Relaxed structures: Cu2GeSe3

Films of Cu2GeSe3 with (010) faces were cut to different thicknesses. Each has the bulk's composition, and bare surfaces. Indices refer to the conventional cell of the ordered crystal (Imm2). The in-plane lattice was held at the bulk's, and all atoms relaxed.

The (010) surface of Cu2GeSe3 (Imm2), 5.8 Å film, relaxed in LDA (CP2K):
6
Lattice="3.9464 0 0 0 5.4497 0 0 0 17.0061" pbc="T T F"
Se 0 5.419 6.449
Cu 1.973 4.373 7.06
Ge 0 1.072 8.503
Se 1.973 2.57 8.503
Cu 1.973 4.373 9.946
Se 0 5.419 10.557

The (010) surface of Cu2GeSe3 (Imm2), 11.7 Å film, relaxed in LDA (CP2K):
12
Lattice="3.9464 0 0 0 5.4497 0 0 0 22.8463" pbc="T T F"
Se 0 0.02 6.49
Cu 1.973 4.454 7.123
Ge 0 1.175 8.504
Se 1.973 2.664 8.569
Cu 1.973 4.096 10.463
Se 0 5.369 10.519
Se 1.973 2.644 12.327
Cu 0 1.371 12.383
Ge 1.973 3.899 14.343
Se 0 5.389 14.278
Cu 0 1.729 15.724
Se 1.973 2.745 16.356

The (010) surface of Cu2GeSe3 (Imm2), 17.5 Å film, relaxed in LDA (CP2K):
18
Lattice="3.9464 0 0 0 5.4497 0 0 0 28.6865" pbc="T T F"
Se 0 0.032 6.514
Cu 1.973 4.465 7.152
Ge 0 1.188 8.526
Se 1.973 2.676 8.598
Cu 1.973 4.115 10.485
Se 0 5.388 10.545
Cu 0 1.398 12.399
Se 1.973 2.677 12.364
Se 0 0.029 14.343
Ge 1.973 3.973 14.343
Cu 0 1.398 16.288
Se 1.973 2.677 16.322
Se 0 5.388 18.141
Cu 1.973 4.115 18.201
Se 1.973 2.676 20.088
Ge 0 1.188 20.16
Cu 1.973 4.465 21.535
Se 0 0.032 22.173
